Relaxed structures: Ti2MnIr2NiAl2

One point defect at a time was put into Ti2MnIr2NiAl2: Ir vacancy (site 1 of 2); Mn-on-Ir antisite (site 2 of 2). The perfect cell has 32 atoms. Its lattice was held, and the atoms relaxed.

Ti2MnIr2NiAl2 (P-4m2), relaxed in vdW-DF3-opt2 (Quantum ESPRESSO):
{"group": "P-4m2", "cell": {"a": 4.214, "c": 6.03}, "sites": [["Al", "2g", 0, 0.5, 0.7498], ["Ir", "1b", 0.5, 0.5, 0], ["Ir", "1d", 0, 0, 0.5], ["Mn", "1a", 0, 0, 0], ["Ni", "1c", 0.5, 0.5, 0.5], ["Ti", "2g", 0, 0.5, 0.2419]]}

A neutral Ir vacancy (site 1 of 2) in Ti2MnIr2NiAl2 (P-4m2), 32-atom cell, relaxed in PBEsol (our DFT code):
{"group": "I-4m2", "cell": {"a": 8.39, "c": 12.005}, "sites": [["Al", "8i", 0, 0.2442, 0.1222], ["Al", "8i", 0, 0.2526, 0.6258], ["Ir", "2b", 0, 0, 0.5], ["Ir", "4f", 0, 0.5, 0.5004], ["Ir", "8h", 0.2495, 0.2505, 0.75], ["Mn", "8g", 0.2478, 0.2478, 0.5], ["Ni", "2c", 0, 0.5, 0.25], ["Ni", "2d", 0, 0.5, 0.75], ["Ni", "4e", 0, 0, 0.2551], ["Ti", "8i", 0, 0.236, 0.8885], ["Ti", "8i", 0, 0.2499, 0.3785]]}

A neutral Ir vacancy (site 1 of 2) in Ti2MnIr2NiAl2 (P-4m2), 32-atom cell, relaxed in vdW-DF3-opt2 (Quantum ESPRESSO):
{"group": "I-4m2", "cell": {"a": 8.427, "c": 12.059}, "sites": [["Al", "8i", 0, 0.2436, 0.1218], ["Al", "8i", 0, 0.2526, 0.6257], ["Ir", "2b", 0, 0, 0.5], ["Ir", "4f", 0, 0.5, 0.5003], ["Ir", "8h", 0.2495, 0.2505, 0.75], ["Mn", "8g", 0.2481, 0.2481, 0.5], ["Ni", "2c", 0, 0.5, 0.25], ["Ni", "2d", 0, 0.5, 0.75], ["Ni", "4e", 0, 0, 0.2544], ["Ti", "8i", 0, 0.236, 0.8886], ["Ti", "8i", 0, 0.25, 0.3785]]}

A neutral Mn-on-Ir antisite (site 2 of 2) in Ti2MnIr2NiAl2 (P-4m2), 32-atom cell, spin-polarized, relaxed in PBEsol (our DFT code):
{"group": "I-4m2", "cell": {"a": 8.39, "c": 12.005}, "sites": [["Al", "8i", 0, 0.2471, 0.123], ["Al", "8i", 0, 0.2498, 0.6253], ["Ir", "2b", 0, 0, 0.5], ["Ir", "4f", 0, 0.5, 0.5004], ["Ir", "8h", 0.2499, 0.2501, 0.25], ["Mn", "2a", 0, 0, 0], ["Mn", "2c", 0, 0.5, 0.25], ["Mn", "2d", 0, 0.5, 0.75], ["Mn", "4e", 0, 0, 0.2486], ["Ni", "8g", 0.2495, 0.2495, 0.5], ["Ti", "8i", 0, 0.2437, 0.8745], ["Ti", "8i", 0, 0.2509, 0.3708]]}
